Relaxed structures: HfTa2C3

In HfTa2C3, every Ta atom was replaced by Ti, V or Nb. Each began in the structure of HfTa2C3, and the atoms and the lattice relaxed within its symmetry.

HfTi2C3 (C2/m), relaxed in PBE (GPAW):
{"group": "C2/m", "cell": {"a": 5.459, "b": 9.456, "c": 5.45, "beta": 109.49}, "sites": [["C", "4i", 0.2401, 0, 0.7404], ["C", "8j", 0.2495, 0.1632, 0.259], ["Hf", "4g", 0, 0.3333, 0], ["Ti", "2a", 0, 0, 0], ["Ti", "2d", 0, 0.5, 0.5], ["Ti", "4h", 0, 0.1657, 0.5]]}

HfV2C3 (C2/m), held on the lattice of HfTa2C3, relaxed in PBE (GPAW):
{"group": "C2/m", "cell": {"a": 5.546, "b": 9.609, "c": 5.557, "beta": 109.42}, "sites": [["C", "4i", 0.2357, 0, 0.7319], ["C", "8j", 0.2475, 0.1608, 0.2618], ["Hf", "4g", 0, 0.3326, 0], ["V", "2a", 0, 0, 0], ["V", "2d", 0, 0.5, 0.5], ["V", "4h", 0, 0.1581, 0.5]]}
